Relaxed structures: BeGaAlSe4

Biaxial strain was applied to BeGaAlSe4 in the (001) plane. Positive strain is tensile. The atoms and the rest of the lattice relaxed, so that the only stress is the imposed one.

BeGaAlSe4 (I-4), relaxed in WC (GPAW):
{"group": "I-4", "cell": {"a": 5.395, "c": 10.606}, "sites": [["Al", "2c", 0, 0.5, 0.25], ["Be", "2a", 0, 0, 0], ["Ga", "2d", 0, 0.5, 0.75], ["Se", "8g", 0.246, 0.7501, 0.3905]]}

BeGaAlSe4 (I-4), relaxed in r2SCAN+D3(BJ) (our DFT code):
{"group": "I-4", "cell": {"a": 5.391, "c": 10.632}, "sites": [["Al", "2c", 0, 0.5, 0.25], ["Be", "2a", 0, 0, 0], ["Ga", "2d", 0, 0.5, 0.75], ["Se", "8g", 0.2476, 0.2505, 0.1123]]}

BeGaAlSe4 (I-4), relaxed in B3LYP+SOC (our DFT code):
{"group": "I-4", "cell": {"a": 5.521, "c": 10.826}, "sites": [["Al", "2c", 0, 0.5, 0.25], ["Be", "2a", 0, 0, 0], ["Ga", "2d", 0, 0.5, 0.75], ["Se", "8g", 0.2406, 0.2458, 0.1146]]}

BeGaAlSe4 (I-4), -1.6% biaxial strain in the (001) plane, relaxed in HSE06 (our DFT code):
{"group": "I-4", "cell": {"a": 5.345, "c": 10.831}, "sites": [["Al", "2c", 0, 0.5, 0.25], ["Be", "2a", 0, 0, 0], ["Ga", "2d", 0, 0.5, 0.75], ["Se", "8g", 0.2472, 0.2507, 0.1128]]}

BeGaAlSe4 (I-4), -1.6% biaxial strain in the (001) plane, relaxed in PBEsol (our DFT code):
{"group": "I-4", "cell": {"a": 5.302, "c": 10.747}, "sites": [["Al", "2c", 0, 0.5, 0.25], ["Be", "2a", 0, 0, 0], ["Ga", "2d", 0, 0.5, 0.75], ["Se", "8g", 0.2453, 0.7522, 0.39]]}

BeGaAlSe4 (I-4), -1.6% biaxial strain in the (001) plane, relaxed in r2SCAN (our DFT code):
{"group": "I-4", "cell": {"a": 5.34, "c": 10.851}, "sites": [["Al", "2c", 0, 0.5, 0.25], ["Be", "2a", 0, 0, 0], ["Ga", "2d", 0, 0.5, 0.75], ["Se", "8g", 0.2481, 0.2512, 0.1131]]}

BeGaAlSe4 (I-4), -1.6% biaxial strain in the (001) plane, relaxed in WC (GPAW):
{"group": "I-4", "cell": {"a": 5.309, "c": 10.768}, "sites": [["Al", "2c", 0, 0.5, 0.25], ["Be", "2a", 0, 0, 0], ["Ga", "2d", 0, 0.5, 0.75], ["Se", "8g", 0.2436, 0.7524, 0.3905]]}

BeGaAlSe4 (I-4), -1.6% biaxial strain in the (001) plane, relaxed in r2SCAN+D3(BJ) (our DFT code):
{"group": "I-4", "cell": {"a": 5.305, "c": 10.788}, "sites": [["Al", "2c", 0, 0.5, 0.25], ["Be", "2a", 0, 0, 0], ["Ga", "2d", 0, 0.5, 0.75], ["Se", "8g", 0.2473, 0.7497, 0.3877]]}

BeGaAlSe4 (I-4), -1.6% biaxial strain in the (001) plane, relaxed in B3LYP+SOC (our DFT code):
{"group": "I-4", "cell": {"a": 5.432, "c": 10.972}, "sites": [["Al", "2c", 0, 0.5, 0.25], ["Be", "2a", 0, 0, 0], ["Ga", "2d", 0, 0.5, 0.75], ["Se", "8g", 0.2429, 0.2482, 0.1144]]}

BeGaAlSe4 (I-4), -0.8% biaxial strain in the (001) plane, relaxed in HSE06 (our DFT code):
{"group": "I-4", "cell": {"a": 5.389, "c": 10.756}, "sites": [["Al", "2c", 0, 0.5, 0.25], ["Be", "2a", 0, 0, 0], ["Ga", "2d", 0, 0.5, 0.75], ["Se", "8g", 0.246, 0.2494, 0.1129]]}

BeGaAlSe4 (I-4), -0.8% biaxial strain in the (001) plane, relaxed in PBEsol (our DFT code):
{"group": "I-4", "cell": {"a": 5.345, "c": 10.669}, "sites": [["Al", "2c", 0, 0.5, 0.25], ["Be", "2a", 0, 0, 0], ["Ga", "2d", 0, 0.5, 0.75], ["Se", "8g", 0.2465, 0.7511, 0.39]]}

BeGaAlSe4 (I-4), -0.8% biaxial strain in the (001) plane, relaxed in r2SCAN (our DFT code):
{"group": "I-4", "cell": {"a": 5.383, "c": 10.775}, "sites": [["Al", "2c", 0, 0.5, 0.25], ["Be", "2a", 0, 0, 0], ["Ga", "2d", 0, 0.5, 0.75], ["Se", "8g", 0.247, 0.2501, 0.1131]]}

BeGaAlSe4 (I-4), -0.8% biaxial strain in the (001) plane, relaxed in WC (GPAW):
{"group": "I-4", "cell": {"a": 5.352, "c": 10.688}, "sites": [["Al", "2c", 0, 0.5, 0.25], ["Be", "2a", 0, 0, 0], ["Ga", "2d", 0, 0.5, 0.75], ["Se", "8g", 0.2448, 0.7513, 0.3905]]}

BeGaAlSe4 (I-4), -0.8% biaxial strain in the (001) plane, relaxed in r2SCAN+D3(BJ) (our DFT code):
{"group": "I-4", "cell": {"a": 5.348, "c": 10.711}, "sites": [["Al", "2c", 0, 0.5, 0.25], ["Be", "2a", 0, 0, 0], ["Ga", "2d", 0, 0.5, 0.75], ["Se", "8g", 0.2484, 0.7486, 0.3877]]}

BeGaAlSe4 (I-4), -0.8% biaxial strain in the (001) plane, relaxed in B3LYP+SOC (our DFT code):
{"group": "I-4", "cell": {"a": 5.477, "c": 10.9}, "sites": [["Al", "2c", 0, 0.5, 0.25], ["Be", "2a", 0, 0, 0], ["Ga", "2d", 0, 0.5, 0.75], ["Se", "8g", 0.2418, 0.247, 0.1145]]}

BeGaAlSe4 (I-4), +0.8% biaxial strain in the (001) plane, relaxed in HSE06 (our DFT code):
{"group": "I-4", "cell": {"a": 5.476, "c": 10.6}, "sites": [["Al", "2c", 0, 0.5, 0.25], ["Be", "2a", 0, 0, 0], ["Ga", "2d", 0, 0.5, 0.75], ["Se", "8g", 0.2437, 0.247, 0.1131]]}

BeGaAlSe4 (I-4), +0.8% biaxial strain in the (001) plane, relaxed in PBEsol (our DFT code):
{"group": "I-4", "cell": {"a": 5.431, "c": 10.506}, "sites": [["Al", "2c", 0, 0.5, 0.25], ["Be", "2a", 0, 0, 0], ["Ga", "2d", 0, 0.5, 0.75], ["Se", "8g", 0.2488, 0.2511, 0.11]]}

BeGaAlSe4 (I-4), +0.8% biaxial strain in the (001) plane, relaxed in r2SCAN (our DFT code):
{"group": "I-4", "cell": {"a": 5.47, "c": 10.616}, "sites": [["Al", "2c", 0, 0.5, 0.25], ["Be", "2a", 0, 0, 0], ["Ga", "2d", 0, 0.5, 0.75], ["Se", "8g", 0.2449, 0.2478, 0.1132]]}

BeGaAlSe4 (I-4), +0.8% biaxial strain in the (001) plane, relaxed in WC (GPAW):
{"group": "I-4", "cell": {"a": 5.438, "c": 10.523}, "sites": [["Al", "2c", 0, 0.5, 0.25], ["Be", "2a", 0, 0, 0], ["Ga", "2d", 0, 0.5, 0.75], ["Se", "8g", 0.2472, 0.749, 0.3905]]}

BeGaAlSe4 (I-4), +0.8% biaxial strain in the (001) plane, relaxed in r2SCAN+D3(BJ) (our DFT code):
{"group": "I-4", "cell": {"a": 5.434, "c": 10.551}, "sites": [["Al", "2c", 0, 0.5, 0.25], ["Be", "2a", 0, 0, 0], ["Ga", "2d", 0, 0.5, 0.75], ["Se", "8g", 0.2465, 0.2493, 0.1123]]}

BeGaAlSe4 (I-4), +0.8% biaxial strain in the (001) plane, relaxed in B3LYP+SOC (our DFT code):
{"group": "I-4", "cell": {"a": 5.565, "c": 10.751}, "sites": [["Al", "2c", 0, 0.5, 0.25], ["Be", "2a", 0, 0, 0], ["Ga", "2d", 0, 0.5, 0.75], ["Se", "8g", 0.2394, 0.2447, 0.1147]]}

BeGaAlSe4 (I-4), +1.6% biaxial strain in the (001) plane, relaxed in HSE06 (our DFT code):
{"group": "I-4", "cell": {"a": 5.519, "c": 10.52}, "sites": [["Al", "2c", 0, 0.5, 0.25], ["Be", "2a", 0, 0, 0], ["Ga", "2d", 0, 0.5, 0.75], ["Se", "8g", 0.2425, 0.2458, 0.1131]]}

BeGaAlSe4 (I-4), +1.6% biaxial strain in the (001) plane, relaxed in PBEsol (our DFT code):
{"group": "I-4", "cell": {"a": 5.474, "c": 10.422}, "sites": [["Al", "2c", 0, 0.5, 0.25], ["Be", "2a", 0, 0, 0], ["Ga", "2d", 0, 0.5, 0.75], ["Se", "8g", 0.2477, 0.2499, 0.1099]]}

BeGaAlSe4 (I-4), +1.6% biaxial strain in the (001) plane, relaxed in r2SCAN (our DFT code):
{"group": "I-4", "cell": {"a": 5.513, "c": 10.534}, "sites": [["Al", "2c", 0, 0.5, 0.25], ["Be", "2a", 0, 0, 0], ["Ga", "2d", 0, 0.5, 0.75], ["Se", "8g", 0.2437, 0.2466, 0.1133]]}

BeGaAlSe4 (I-4), +1.6% biaxial strain in the (001) plane, relaxed in WC (GPAW):
{"group": "I-4", "cell": {"a": 5.481, "c": 10.436}, "sites": [["Al", "2c", 0, 0.5, 0.25], ["Be", "2a", 0, 0, 0], ["Ga", "2d", 0, 0.5, 0.75], ["Se", "8g", 0.2479, 0.2515, 0.1095]]}

BeGaAlSe4 (I-4), +1.6% biaxial strain in the (001) plane, relaxed in r2SCAN+D3(BJ) (our DFT code):
{"group": "I-4", "cell": {"a": 5.477, "c": 10.467}, "sites": [["Al", "2c", 0, 0.5, 0.25], ["Be", "2a", 0, 0, 0], ["Ga", "2d", 0, 0.5, 0.75], ["Se", "8g", 0.2454, 0.2482, 0.1123]]}

BeGaAlSe4 (I-4), +1.6% biaxial strain in the (001) plane, relaxed in B3LYP+SOC (our DFT code):
{"group": "I-4", "cell": {"a": 5.609, "c": 10.675}, "sites": [["Al", "2c", 0, 0.5, 0.25], ["Be", "2a", 0, 0, 0], ["Ga", "2d", 0, 0.5, 0.75], ["Se", "8g", 0.2382, 0.2435, 0.1148]]}

BeGaAlSe4 (I-4), +1.6% biaxial strain in the (001) plane, other dimensions held, relaxed in HSE06 (our DFT code):
{"group": "I-4", "cell": {"a": 5.519, "c": 10.679}, "sites": [["Al", "2c", 0, 0.5, 0.25], ["Be", "2a", 0, 0, 0], ["Ga", "2d", 0, 0.5, 0.75], ["Se", "8g", 0.2416, 0.245, 0.1142]]}

BeGaAlSe4 (I-4), +1.6% biaxial strain in the (001) plane, other dimensions held, relaxed in PBEsol (our DFT code):
{"group": "I-4", "cell": {"a": 5.474, "c": 10.589}, "sites": [["Al", "2c", 0, 0.5, 0.25], ["Be", "2a", 0, 0, 0], ["Ga", "2d", 0, 0.5, 0.75], ["Se", "8g", 0.2467, 0.2491, 0.1111]]}

BeGaAlSe4 (I-4), +1.6% biaxial strain in the (001) plane, other dimensions held, relaxed in r2SCAN (our DFT code):
{"group": "I-4", "cell": {"a": 5.513, "c": 10.696}, "sites": [["Al", "2c", 0, 0.5, 0.25], ["Be", "2a", 0, 0, 0], ["Ga", "2d", 0, 0.5, 0.75], ["Se", "8g", 0.2429, 0.2459, 0.1143]]}

BeGaAlSe4 (I-4), +1.6% biaxial strain in the (001) plane, other dimensions held, relaxed in WC (GPAW):
{"group": "I-4", "cell": {"a": 5.481, "c": 10.606}, "sites": [["Al", "2c", 0, 0.5, 0.25], ["Be", "2a", 0, 0, 0], ["Ga", "2d", 0, 0.5, 0.75], ["Se", "8g", 0.2469, 0.2506, 0.1107]]}

BeGaAlSe4 (I-4), +1.6% biaxial strain in the (001) plane, other dimensions held, relaxed in r2SCAN+D3(BJ) (our DFT code):
{"group": "I-4", "cell": {"a": 5.477, "c": 10.632}, "sites": [["Al", "2c", 0, 0.5, 0.25], ["Be", "2a", 0, 0, 0], ["Ga", "2d", 0, 0.5, 0.75], ["Se", "8g", 0.2446, 0.2475, 0.1134]]}

BeGaAlSe4 (I-4), +1.6% biaxial strain in the (001) plane, other dimensions held, relaxed in B3LYP+SOC (our DFT code):
{"group": "I-4", "cell": {"a": 5.609, "c": 10.828}, "sites": [["Al", "2c", 0, 0.5, 0.25], ["Be", "2a", 0, 0, 0], ["Ga", "2d", 0, 0.5, 0.75], ["Se", "8g", 0.2375, 0.2429, 0.1157]]}
